Computed properties of HfTaN (Pm)

HfTaN was modelled from HfZrN (Pm; itself made from Hf2N by substitution) by replacing Zr by Ta.

r2SCAN: meta-GGA DFT (VASP), gave the structure
PBEsol: plane-wave DFT (VASP), relaxed for itself
PET-OMat-S: machine-learned potential, relaxed for itself
AM05: plane-wave DFT (Quantum ESPRESSO), at the r2SCAN geometry

Computing times, on virtual CPUs of a shared Intel Xeon server
Method | k-points | One run
r2SCAN (VASP) | 6×10×3 | not given
r2SCAN (GPAW) | 6×10×3 | 11 min on 8 CPUs
PBEsol (VASP) | 6×10×3 | not given
AM05 (Quantum ESPRESSO) | 6×10×3 | not given
SCAN (GPAW) | 6×10×3 | 13 min on 8 CPUs
PET-OMat-S | n/a | under 1 s on 1 CPU
One run is the wall time to compute the 12-atom cell from scratch, at fixed geometry with those k-points, plus any analysis of its bands, orbitals and charges, which differs between methods.

The density of states is a broadened average over interpolated bands, and can be 20% or more from the value at the Fermi level itself.

The crystal is monoclinic (Pm). Its primitive cell in fractional coordinates:
a, b, c = 5.558, 3.074, 9.93 Å; α, β, γ = 90°, 90.2°, 90°
N 0.9997 0 0.0031
N 0.4934 0.5 0.2517
N 0.997 0 0.4927
N 0.504 0.5 0.7526
Ta 0.3414 0 0.121
Ta 0.6577 0 0.378
Ta 0.1586 0.5 0.3689
Ta 0.658 0 0.8816
Hf 0.8395 0.5 0.1305
Hf 0.3455 0 0.6186
Hf 0.8443 0.5 0.6256
Hf 0.161 0.5 0.8756

Property | r2SCAN | PBEsol | PET-OMat-S | AM05
Formation energy (eV/atom) | −1.238 | −1.239 | −1.128 | n/a
Volume per atom (Å³) | 14.14 | 13.90 | 14.33 | n/a
Bulk modulus (GPa) | n/a | n/a | 223 | n/a
Density of states within 0.4 eV of E_F (states/eV per atom) | 0.31 | 0.37 | n/a | 0.36

It has no band gap in r2SCAN, and the states at the Fermi level are mainly Ta d and Hf d.

At 0 K, PET-OMat-S finds no imaginary vibration in a supercell of 24 atoms.